Relaxed structures: Y2RhZn

One point defect at a time was put into Y2RhZn: Y-on-Zn antisite; Rh-on-Zn antisite; Rh vacancy. The perfect cell has 32 atoms. Its lattice was held, and the atoms relaxed.

A neutral Y-on-Zn antisite in Y2RhZn (P4/mmm), 32-atom cell, relaxed in PBE (GPAW):
{"group": "I4/mmm", "cell": {"a": 9.918, "c": 13.988}, "sites": [["Rh", "4d", 0, 0.5, 0.25], ["Rh", "4e", 0, 0, 0.2595], ["Rh", "8f", 0.25, 0.25, 0.25], ["Y", "2b", 0, 0, 0.5], ["Y", "16n", 0, 0.2467, 0.1288], ["Y", "16n", 0, 0.26, 0.3629], ["Zn", "2a", 0, 0, 0], ["Zn", "4c", 0, 0.5, 0], ["Zn", "8h", 0.2411, 0.2411, 0.5]]}

A neutral Rh-on-Zn antisite in Y2RhZn (P4/mmm), 32-atom cell, relaxed in PBE (GPAW):
{"group": "I4/mmm", "cell": {"a": 9.918, "c": 13.988}, "sites": [["Rh", "2b", 0, 0, 0.5], ["Rh", "4d", 0, 0.5, 0.25], ["Rh", "4e", 0, 0, 0.2501], ["Rh", "8f", 0.25, 0.25, 0.25], ["Y", "16n", 0, 0.2458, 0.3721], ["Y", "16n", 0, 0.2519, 0.1329], ["Zn", "2a", 0, 0, 0], ["Zn", "4c", 0, 0.5, 0], ["Zn", "8h", 0.246, 0.246, 0]]}

A neutral Rh vacancy in Y2RhZn (P4/mmm), 32-atom cell, relaxed in PBE (GPAW):
{"group": "I4/mmm", "cell": {"a": 9.918, "c": 13.988}, "sites": [["Rh", "2b", 0, 0, 0.5], ["Rh", "4c", 0, 0.5, 0], ["Rh", "8h", 0.2495, 0.2495, 0], ["Y", "16n", 0, 0.25, 0.1185], ["Y", "16n", 0, 0.2509, 0.381], ["Zn", "4d", 0, 0.5, 0.25], ["Zn", "4e", 0, 0, 0.2492], ["Zn", "8f", 0.25, 0.25, 0.25]]}
